Relaxed structures: Ba2TiO4

One point defect at a time was put into Ba2TiO4: Ba vacancy; Ti vacancy; H interstitial. The perfect cell has 35 atoms. Its lattice was held, and the atoms relaxed.

A neutral Ba vacancy in Ba2TiO4 (I4/mmm), 35-atom cell, spin-polarized, relaxed in PBE (VASP):
{"group": "I4", "cell": {"a": 9.054, "c": 13.483}, "sites": [["Ba", "2a", 0, 0, 0.76], ["Ba", "8c", 0.0964, 0.7043, 0.2542], ["Ba", "8c", 0.1063, 0.6995, 0.5446], ["O", "2a", 0, 0, 0.261], ["O", "2a", 0, 0, 0.5519], ["O", "4b", 0, 0.5, 0.3955], ["O", "8c", 0.0994, 0.1994, 0.4012], ["O", "8c", 0.1014, 0.6982, 0.7511], ["O", "8c", 0.1017, 0.6822, 0.044], ["O", "8c", 0.1025, 0.2037, 0.898], ["Ti", "2a", 0, 0, 0.4027], ["Ti", "8c", 0.0956, 0.706, 0.9041]]}

A neutral Ti vacancy in Ba2TiO4 (I4/mmm), 35-atom cell, spin-polarized, relaxed in PBE (VASP):
{"group": "I4/m", "cell": {"a": 9.054, "c": 13.483}, "sites": [["Ba", "4e", 0, 0, 0.3622], ["Ba", "16i", 0.0962, 0.7094, 0.141], ["O", "4c", 0, 0.5, 0], ["O", "4e", 0, 0, 0.1816], ["O", "8h", 0.1046, 0.1959, 0.5], ["O", "8h", 0.1081, 0.217, 0], ["O", "16i", 0.0917, 0.6992, 0.3509], ["Ti", "8h", 0.1016, 0.6972, 0.5]]}

A neutral H interstitial in Ba2TiO4 (I4/mmm), 35-atom cell, spin-polarized, relaxed in PBE (VASP):
{"group": "I-4", "cell": {"a": 9.054, "c": 13.483}, "sites": [["Ba", "4e", 0, 0, 0.356], ["Ba", "8g", 0.1001, 0.7003, 0.144], ["Ba", "8g", 0.1014, 0.7029, 0.856], ["H", "2d", 0, 0.5, 0.75], ["O", "4e", 0, 0, 0.1478], ["O", "4f", 0, 0.5, 0.5013], ["O", "8g", 0.0985, 0.2007, 0.9996], ["O", "8g", 0.0991, 0.6995, 0.3525], ["O", "8g", 0.1001, 0.2003, 0.5004], ["O", "8g", 0.1025, 0.7048, 0.6472], ["Ti", "2a", 0, 0, 0], ["Ti", "8g", 0.0993, 0.6995, 0.4998]]}
